Relaxed structures: NbPt6In

In NbPt6In, one Nb atom in 4 was replaced by Ti or Ta. All runs used one cell of 32 atoms, in which the atoms and the lattice relaxed.

Ti substituting for Nb in NbPt6In (P4/mmm), 1 in 4, relaxed in r2SCAN:
{"group": "I4/mmm", "cell": {"a": 7.975, "c": 15.945}, "sites": [["In", "4d", 0, 0.5, 0.25], ["In", "4e", 0, 0, 0.2493], ["Nb", "2b", 0, 0, 0.5], ["Nb", "4c", 0, 0.5, 0], ["Pt", "8f", 0.25, 0.25, 0.25], ["Pt", "8h", 0.2494, 0.2494, 0.5], ["Pt", "16n", 0, 0.2491, 0.1188], ["Pt", "16n", 0, 0.2503, 0.3802], ["Ti", "2a", 0, 0, 0]]}

Ti substituting for Nb in NbPt6In (P4/mmm), 1 in 4, relaxed in PBEsol:
{"group": "I4/mmm", "cell": {"a": 7.931, "c": 15.861}, "sites": [["In", "4d", 0, 0.5, 0.25], ["In", "4e", 0, 0, 0.2494], ["Nb", "2b", 0, 0, 0.5], ["Nb", "4c", 0, 0.5, 0], ["Pt", "8f", 0.25, 0.25, 0.25], ["Pt", "8h", 0.2495, 0.2495, 0.5], ["Pt", "16n", 0, 0.2491, 0.119], ["Pt", "16n", 0, 0.2503, 0.3801], ["Ti", "2a", 0, 0, 0]]}

Ti substituting for Nb in NbPt6In (P4/mmm), 1 in 4, relaxed in HSE06:
{"group": "I4/mmm", "cell": {"a": 7.951, "c": 15.909}, "sites": [["In", "4d", 0, 0.5, 0.25], ["In", "4e", 0, 0, 0.2493], ["Nb", "2b", 0, 0, 0.5], ["Nb", "4c", 0, 0.5, 0], ["Pt", "8f", 0.25, 0.25, 0.25], ["Pt", "8h", 0.249, 0.249, 0.5], ["Pt", "16n", 0, 0.2493, 0.1185], ["Pt", "16n", 0, 0.2503, 0.3805], ["Ti", "2a", 0, 0, 0]]}

Ta substituting for Nb in NbPt6In (P4/mmm), 1 in 4, relaxed in r2SCAN:
{"group": "I4/mmm", "cell": {"a": 7.994, "c": 15.952}, "sites": [["In", "4d", 0, 0.5, 0.25], ["In", "4e", 0, 0, 0.2502], ["Nb", "2b", 0, 0, 0.5], ["Nb", "4c", 0, 0.5, 0], ["Pt", "8f", 0.25, 0.25, 0.25], ["Pt", "8h", 0.2499, 0.2499, 0.5], ["Pt", "16n", 0, 0.2496, 0.1193], ["Pt", "16n", 0, 0.2502, 0.3806], ["Ta", "2a", 0, 0, 0]]}

Ta substituting for Nb in NbPt6In (P4/mmm), 1 in 4, relaxed in PBEsol:
{"group": "I4/mmm", "cell": {"a": 7.946, "c": 15.889}, "sites": [["In", "4d", 0, 0.5, 0.25], ["In", "4e", 0, 0, 0.2501], ["Nb", "2b", 0, 0, 0.5], ["Nb", "4c", 0, 0.5, 0], ["Pt", "8f", 0.25, 0.25, 0.25], ["Pt", "8h", 0.2498, 0.2498, 0.5], ["Pt", "16n", 0, 0.2498, 0.1195], ["Pt", "16n", 0, 0.2501, 0.3804], ["Ta", "2a", 0, 0, 0]]}

Ta substituting for Nb in NbPt6In (P4/mmm), 1 in 4, relaxed in HSE06:
{"group": "I4/mmm", "cell": {"a": 7.972, "c": 15.914}, "sites": [["In", "4d", 0, 0.5, 0.25], ["In", "4e", 0, 0, 0.2501], ["Nb", "2b", 0, 0, 0.5], ["Nb", "4c", 0, 0.5, 0], ["Pt", "8f", 0.25, 0.25, 0.25], ["Pt", "8h", 0.2498, 0.2498, 0.5], ["Pt", "16n", 0, 0.2499, 0.119], ["Pt", "16n", 0, 0.2501, 0.3809], ["Ta", "2a", 0, 0, 0]]}
